Relaxed structures: Sc3InN4

In Sc3InN4, every Sc atom was replaced by Al, Ga or Y. Each began in the structure of Sc3InN4, and the atoms and the lattice relaxed within its symmetry.

Al3InN4 (Cmmm), relaxed in LDA (Quantum ESPRESSO):
{"group": "Cmmm", "cell": {"a": 5.933, "b": 8.372, "c": 2.952}, "sites": [["Al", "2a", 0, 0, 0], ["Al", "4f", 0.25, 0.25, 0.5], ["In", "2b", 0, 0.5, 0], ["N", "4h", 0.2276, 0, 0.5], ["N", "4i", 0, 0.2394, 0]]}

Ga3InN4 (Cmmm), unstable to distortion according to a learned potential, relaxed in LDA (Quantum ESPRESSO):
{"group": "Cmmm", "cell": {"a": 6.087, "b": 8.593, "c": 3.038}, "sites": [["Ga", "2a", 0, 0, 0], ["Ga", "4f", 0.25, 0.25, 0.5], ["In", "2b", 0, 0.5, 0], ["N", "4h", 0.2339, 0, 0.5], ["N", "4i", 0, 0.2416, 0]]}

Y3InN4 (Cmmm), relaxed in LDA (Quantum ESPRESSO):
{"group": "Cmmm", "cell": {"a": 6.676, "b": 9.618, "c": 3.385}, "sites": [["In", "2b", 0, 0.5, 0], ["N", "4h", 0.2483, 0.5, 0.5], ["N", "4i", 0, 0.2438, 0], ["Y", "2a", 0, 0, 0], ["Y", "4f", 0.25, 0.25, 0.5]]}

Ga3InN4 (Cmmm), held on the lattice of Sc3InN4, relaxed in LDA (Quantum ESPRESSO):
{"group": "Cmmm", "cell": {"a": 6.287, "b": 8.986, "c": 3.171}, "sites": [["Ga", "2a", 0, 0, 0], ["Ga", "4f", 0.25, 0.25, 0.5], ["In", "2b", 0, 0.5, 0], ["N", "4h", 0.2347, 0, 0.5], ["N", "4i", 0, 0.2417, 0]]}
